Relaxed structures: HfSn2S5Se

The amount of P in a sheet of HfSn2S5Se was varied, by putting it in place of one S atom (site 3 of 5) in cells of 27, 18 and 9 atoms. In each cell the atoms and the in-plane lattice relaxed.

P substituting for S (site 3 of 5) in a sheet of HfSn2S5Se, 6.67% P, relaxed in PBEsol (GPAW):
27
Lattice="2.0297 -10.5886 0 8.457 7.1099 0 0 0 16.1106" pbc="T T F"
Se 6.324 -4.276 6.442
Se 5.684 -0.775 6.417
Se 4.995 2.822 6.417
S 3.516 -6.703 6.638
S 2.818 -3.061 6.638
S 9.053 -1.937 6.647
S 2.066 0.396 6.579
S 7.695 5.147 6.647
S 8.423 1.615 6.66
Sn 1.389 -7.058 8.046
Sn 0.711 -3.517 8.046
Sn 4.181 -4.687 8.056
Sn 3.49 -1.092 8.142
Sn 0.038 0.007 8.057
Sn 2.839 2.305 8.142
Hf 7.018 -2.302 8.194
Hf 6.259 1.2 8.161
Hf 5.67 4.734 8.194
S 5.578 -6.212 9.543
S 2.067 -5.093 9.53
S 4.915 -2.755 9.543
S 2.659 -8.614 9.562
S 8.356 -3.887 9.575
S 1.315 -1.602 9.562
S 7.638 -0.339 9.565
S 6.971 3.139 9.565
P 4.172 0.8 9.68

P substituting for S (site 3 of 5) in a sheet of HfSn2S5Se, 10% P, spin-polarized, relaxed in PBEsol (GPAW):
18
Lattice="9.7872 0.0565 0 -1.3459 7.0612 0 0 0 16.1106" pbc="T T F"
Se 4.957 2.816 6.372
Se 4.292 6.296 6.382
S 2.058 0.394 6.6
S 8.416 1.635 6.637
S 7.735 5.139 6.648
S 1.499 3.957 6.719
Sn 0.025 0.003 8.081
Hf 6.295 1.216 8.061
Sn 2.842 2.318 8.141
Sn -0.649 3.535 8.108
Hf 5.636 4.748 8.108
Sn 2.131 5.96 8.17
S 6.923 3.141 9.528
S 6.264 6.718 9.519
S 0.647 1.951 9.593
S 3.603 4.35 9.563
S -0.036 5.481 9.604
P 4.219 0.815 9.668

P substituting for S (site 3 of 5) in a sheet of HfSn2S5Se, 20% P, relaxed in PBEsol (GPAW):
9
Lattice="9.619 0.0105 0 -0.678 3.5368 0 0 0 16.1106" pbc="T T F"
Se 4.68 2.73 6.129
S 8.434 1.617 6.649
S 2.092 0.401 6.905
Hf 6.147 1.178 7.599
Sn 8.93 3.545 8.271
Sn 2.791 2.368 8.404
S 6.529 3.085 9.29
P 4.539 0.87 9.691
S 0.562 1.941 9.812
